Computed properties of HgLaTe2 (R-3m)

HgLaTe2 was derived from KLaTe2 (R-3m) by replacing K by Hg.

How was it computed?
PBE: plane-wave DFT (VASP), gave the structure
SevenNet-0: machine-learned potential, relaxed for itself

Computing times, on virtual CPUs of a shared server
Method | k-points | One run
PBE (VASP) | 9×9×9 | 5.4 min on 1 CPU
SevenNet-0 | n/a | under 1 s on 1 CPU
One run is the wall time to compute the 4-atom cell from scratch, at fixed geometry with those k-points, plus any analysis of its bands, orbitals and charges, which differs between methods.

A machine-learned potential finds that this structure, once disturbed, distorts and gains at least 96 meV per atom. The density of states is a broadened average over interpolated bands, and can be 20% or more from the value at the Fermi level itself. The Fermi velocity is from interpolated bands, which at times puts it 10 to 20% too low.

Where are the atoms?
{"space_group": "R-3m (No. 166, hexagonal axes)", "abc_angstrom": [4.628, 4.628, 23.14], "angles": [90, 90, 120], "sites": [["Hg", "3b", 0, 0, 0.5], ["Te", "6c", 0, 0, 0.2548], ["La", "3a", 0, 0, 0]]}

What is known of its stability?
At 0 K, local-orbital LDA in the program CP2K finds no imaginary vibration at the zone centre, though SevenNet-0 finds it unstable against strain.

What does the calculation predict?
Formation energy (eV/atom): PBE gives −0.856, SevenNet-0 gives −0.902
Volume per atom (Å³): PBE gives 35.76, SevenNet-0 gives 38.30
Density of states at E_F (states/eV per atom): PBE gives 0.67
Highest phonon at Γ (cm⁻¹): SevenNet-0 gives 113
Mean Fermi velocity (10⁵ m/s): PBE gives 3.3

It has no band gap in PBE, and the states at the Fermi level are mainly Hg s and Te p. Local-orbital LDA in the program CP2K disagrees on the volume per atom, giving 32.14 Å³.